Computed properties of Pd5AuIn4 (Immm)

Pd5AuIn4 was built from Pd5AuSn4 (Immm) by replacing Sn by In.

How was it computed?
We optimised the atoms and lattice with plane-wave r2SCAN in VASP, keeping the symmetry. For comparison we relaxed it with PBEsol (VASP) and the machine-learned potential MACE-MPA-0.

Computing times, on virtual CPUs of a shared Intel Xeon server
Method | k-points | One run
r2SCAN (VASP) | 9×9×9 | 4 min on 12 CPUs
PBEsol (VASP) | 9×9×9 | 3.3 min on 6 CPUs
MACE-MPA-0 | n/a | under 1 s on 1 CPU
One run is the wall time to compute the 10-atom cell from scratch, at fixed geometry with those k-points, plus any analysis of its bands, orbitals and charges, which differs between methods.

A machine-learned potential finds that this structure, once disturbed, distorts and gains at least 8 meV per atom. The density of states is a broadened average over interpolated bands, and can be 20% or more from the value at the Fermi level itself.

Where are the atoms?
data_Pd5AuIn4
_symmetry_space_group_name_H-M 'Immm'
_symmetry_Int_Tables_number 71
_cell_length_a 3.644
_cell_length_b 8.573
_cell_length_c 12.146
_cell_angle_alpha 90
_cell_angle_beta 90
_cell_angle_gamma 90
loop_
_atom_site_label
_atom_site_fract_x
_atom_site_fract_y
_atom_site_fract_z
Pd1 0 0 0
Pd2 0 0.2386 0.1624
In1 0 0.2492 0.5
In2 0.5 0 0.2104
Au1 0 0.5 0

What does the calculation predict?
Method | Formation energy (eV/atom) | Volume per atom (Å³) | Bulk modulus (GPa) | Density of states at E_F (states/eV per atom)
r2SCAN | −0.421 | 18.97 | n/a | 0.33
PBEsol | −0.369 | 18.50 | n/a | 0.35
MACE-MPA-0 | −0.382 | 19.72 | 90 | n/a

It has no band gap in r2SCAN.

What is known of its stability?
At 0 K, MACE-MPA-0 finds a vibration that is very soft or unstable.